Relaxed structures: BeSiN2

The crystal structure of BeSiN2 was changed from P-6m2 to P3m1, I-42d or Pna21. The composition was held, and the atoms and the lattice relaxed within each structure's symmetry.

BeSiN2 (P-6m2), unstable to distortion according to a learned potential, relaxed in PBE (VASP):
{"group": "P-6m2", "cell": {"a": 2.928, "c": 5.21}, "sites": [["Be", "1a", 0, 0, 0], ["N", "1d", "1/3", "2/3", 0.5], ["N", "1e", "2/3", "1/3", 0], ["Si", "1b", 0, 0, 0.5]]}

BeSiN2 (P3m1), relaxed in PBE (VASP):
{"group": "P3m1", "cell": {"a": 2.894, "c": 4.722}, "sites": [["Be", "1b", "1/3", "2/3", 0.5194], ["N", "1b", "1/3", "2/3", 0.1248], ["N", "1c", "2/3", "1/3", 0.6242], ["Si", "1c", "2/3", "1/3", 0.9815]]}

BeSiN2 (I-42d), relaxed in PBE (VASP):
{"group": "I-42d", "cell": {"a": 4.074, "c": 8.167}, "sites": [["Be", "4a", 0, 0, 0], ["N", "8d", 0.2454, 0.25, 0.625], ["Si", "4b", 0, 0, 0.5]]}

BeSiN2 (Pna21), relaxed in PBE (VASP):
{"group": "Pna2_1", "cell": {"a": 5.0, "b": 5.775, "c": 4.701}, "sites": [["Be", "4a", 0.0831, 0.6252, 0.9998], ["N", "4a", 0.0794, 0.1227, 0.3743], ["N", "4a", 0.0842, 0.6275, 0.3785], ["Si", "4a", 0.0852, 0.1251, 0.9993]]}
